Trigonal MgCdAl3InS8 from first principles

MgCdAl3InS8 was modelled from MgCdIn4Se8 (F-43m; itself made from Lu2CdS4 by substitution) by replacing Se by S, then replacing 75% of the In by Al in an ordered pattern.

We optimised the atoms and lattice with plane-wave r2SCAN in VASP, keeping the symmetry. For comparison we relaxed it with PBE (VASP) and the machine-learned potential PET-OMAD-S.

Computing times, on virtual CPUs of a shared server
Method | k-points | One run
r2SCAN (VASP) | 4×4×4 | 4.2 min on 1 CPU
PBE (VASP) | 4×4×4 | 2 min on 1 CPU
LAK (VASP) | 4×4×4 | 8 min on 1 CPU
PET-OMAD-S | n/a | under 1 s on 1 CPU
One run is the wall time to compute the 14-atom cell from scratch, at fixed geometry with those k-points, plus any analysis of its bands, orbitals and charges, which differs between methods.

The formation energy's elemental references include the S8 molecule.

Trigonal, R3m (No. 160, hexagonal axes), with a = 7.292 Å, c = 18.280 Å
Mg 3a (0, 0, 0.2507)
S 3a (0, 0, 0.8610), 9b (0.1777, 0.3553, 0.1986), 9b (0.3614, 0.1807, 0.0527), 3a (0, 0, 0.3865)
Cd 3a (0, 0, 0.9977)
Al 9b (0.0016, 0.5008, 0.1252)
In 3a (0, 0, 0.6248)

Property | r2SCAN | PBE | PET-OMAD-S
Band gap (eV) | 2.30 | 1.87 | n/a
Formation energy (eV/atom) | −1.168 | −0.963 | −1.019
Volume per atom (Å³) | 20.04 | 20.47 | 19.80
Bulk modulus (GPa) | n/a | n/a | 79
Harmonic-mean electron mass (m_e) | 0.395 | 0.404 | n/a
Harmonic-mean hole mass (m_e) | 1.27 | 1.31 | n/a

In r2SCAN the gap is indirect; the valence edge is mainly S p; the conduction edge is mainly In s and S p.

At 0 K, PET-OMAD-S finds no imaginary vibration at the zone centre. Its r2SCAN energy of mixing from MgCdIn4S8 and MgCdAl4S8 in the F-43m structure is +13 meV/atom.